Tetragonal MnRuPtNi9 from first principles

This crystal was built from MnFePtNi9 (P4mm; itself made from MnNi3 by substitution) by replacing Fe by Ru.

How was it computed?
PBEsol: plane-wave DFT (VASP), gave the structure
MACE-MPA-0: machine-learned potential, relaxed for itself

Computing times, on virtual CPUs of a shared server
Method | k-points | Work | Runs | Total CPU time
PBEsol (VASP) | 9×9×3 | 4 cells of 12 atoms, relaxed | 35 | 5.2 h
MACE-MPA-0 | n/a | 4 cells of 12 atoms, relaxed, some with phonons and elastic constants | 213 | 3.6 min
This crystal was computed as one of a series. A total includes any relaxation, mostly from another method's geometry, and further runs for band edges, spin states, other properties or references, whose cells and meshes can differ.

The formation energy's elemental references include antiferromagnetic fcc Mn. The spins were started parallel, and another order may lie lower.

Where are the atoms?
{"space_group": "P4mm (No. 99)", "abc_angstrom": [3.548, 3.548, 10.669], "angles": [90, 90, 90], "sites": [["Mn", "1a", 0, 0, 0.0002], ["Ru", "1a", 0, 0, 0.3322], ["Ni", "2c", 0, 0.5, 0.8401], ["Ni", "1b", 0.5, 0.5, 0.0027], ["Ni", "2c", 0, 0.5, 0.4943], ["Ni", "1b", 0.5, 0.5, 0.67], ["Ni", "2c", 0, 0.5, 0.1655], ["Ni", "1b", 0.5, 0.5, 0.3289], ["Pt", "1a", 0, 0, 0.6664]]}

What is known of its stability?
At 0 K, MACE-MPA-0 finds no imaginary vibration in a supercell of 48 atoms.

What does the calculation predict?
Property | Method and value
Formation energy (eV/atom) | PBEsol gives 0.000, MACE-MPA-0 gives −0.018
Spin moment per atom (μB) | PBEsol gives 0.50
Volume per atom (Å³) | PBEsol gives 11.19, MACE-MPA-0 gives 11.83
Bulk modulus (GPa) | MACE-MPA-0 gives 204

It has no band gap in PBEsol, and the states at the Fermi level are mainly Ni d. Local-orbital PBE in the program SIESTA disagrees on the spin moment per atom, giving 0.79 μB.